Ga6P5As (C222)

This crystal was derived from In6P5As (C222; itself made from InP by substitution) by replacing In by Ga.

Structure relaxed by PBEsol in the program Quantum ESPRESSO. Also run on that structure: the hybrid HSE06@PBE (GPAW) and revPBE+D3(BJ)+SOC (GPAW). Relaxed separately: the machine-learned potential PET-OMAD-S.

Computing times, on virtual CPUs of a shared server
Method | k-points | One run
PBEsol (Quantum ESPRESSO) | 4×4×4 | not given
revPBE+D3(BJ)+SOC (GPAW) | 4×4×4 | 3.4 min on 2 CPUs
r2SCAN (VASP) | 4×4×4 | not given
HSE06@PBE (GPAW) | 2×2×2 | 64 s on 2 CPUs
PET-OMAD-S | n/a | under 1 s on 1 CPU
One run is the wall time to compute the 12-atom cell from scratch, at fixed geometry with those k-points, plus any analysis of its bands, orbitals and charges, which differs between methods.

The formation energy's elemental references include orthorhombic P.

{"space_group": "C222 (No. 21)", "abc_angstrom": [5.472, 16.408, 5.473], "angles": [90, 90, 90], "sites": [["P", "4h", 0, 0.1671, 0.5], ["P", "4g", 0, 0.3318, 0], ["P", "2a", 0, 0, 0], ["As", "2c", 0, 0.5, 0.5], ["Ga", "8l", 0.2551, 0.5854, 0.2439], ["Ga", "4k", 0.25, 0.25, 0.2531]]}

Property | Method and value
Band gap (eV) | PBEsol gives 1.36, HSE06@PBE gives 2.12, revPBE+D3(BJ)+SOC gives 1.53
Formation energy (eV/atom) | PBEsol gives −0.388, PET-OMAD-S gives −0.385
Volume per atom (Å³) | PBEsol gives 20.47, PET-OMAD-S gives 20.51
Bulk modulus (GPa) | PET-OMAD-S gives 75
Harmonic-mean hole mass (m_e) | PBEsol gives 0.19

In PBEsol the gap is nearly direct. The tight-binding model GFN1-xTB disagrees on the volume per atom, giving 22.74 Å³.

At 0 K, PET-OMAD-S finds no imaginary vibration in a supercell of 24 atoms.